Relaxed structures: NbSiC2

A uniaxial stress strained NbSiC2 along [1-100]. Positive strain is tensile. Indices refer to the conventional cell of the ordered crystal (R3m). The atoms and the rest of the lattice relaxed, so that the only stress is the imposed one.

NbSiC2 (R3m), -1.5% uniaxial strain along [1-100], relaxed in PBEsol (GPAW):
{"group": "Cm", "cell": {"a": 5.435, "b": 3.199, "c": 5.815, "beta": 107.73}, "sites": [["C", "2a", 0.0093, 0, 0.0281], ["C", "2a", 0.4936, 0, 0.4765], ["Nb", "2a", 0.1203, 0.5, 0.8662], ["Si", "2a", 0.1268, 0, 0.3792]]}

NbSiC2 (R3m), -0.75% uniaxial strain along [1-100], relaxed in PBEsol (GPAW):
{"group": "Cm", "cell": {"a": 5.476, "b": 3.192, "c": 5.817, "beta": 108.08}, "sites": [["C", "2a", 0.0092, 0, 0.0275], ["C", "2a", 0.4928, 0, 0.4765], ["Nb", "2a", 0.1214, 0.5, 0.8667], ["Si", "2a", 0.1267, 0, 0.3794]]}

NbSiC2 (R3m), +0.75% uniaxial strain along [1-100], relaxed in PBEsol (GPAW):
{"group": "Cm", "cell": {"a": 5.559, "b": 3.179, "c": 5.821, "beta": 108.74}, "sites": [["C", "2a", 0.0086, 0.5, 0.5236], ["C", "2a", 0.4912, 0.5, 0.9736], ["Nb", "2a", 0.3765, 0, 0.1325], ["Si", "2a", 0.3737, 0.5, 0.6204]]}

NbSiC2 (R3m), +1.5% uniaxial strain along [1-100], relaxed in PBEsol (GPAW):
{"group": "Cm", "cell": {"a": 5.6, "b": 3.173, "c": 5.822, "beta": 109.03}, "sites": [["C", "2a", 0.0093, 0.5, 0.5235], ["C", "2a", 0.4913, 0.5, 0.9741], ["Nb", "2a", 0.3754, 0, 0.132], ["Si", "2a", 0.3739, 0.5, 0.6203]]}

NbSiC2 (R3m), +1.5% uniaxial strain along [1-100], other dimensions held, relaxed in PBEsol (GPAW):
{"group": "Cm", "cell": {"a": 5.6, "b": 3.185, "c": 5.829, "beta": 108.68}, "sites": [["C", "2a", 0.0094, 0.5, 0.5233], ["C", "2a", 0.4913, 0.5, 0.9744], ["Nb", "2a", 0.3754, 0, 0.1319], ["Si", "2a", 0.3739, 0.5, 0.6204]]}
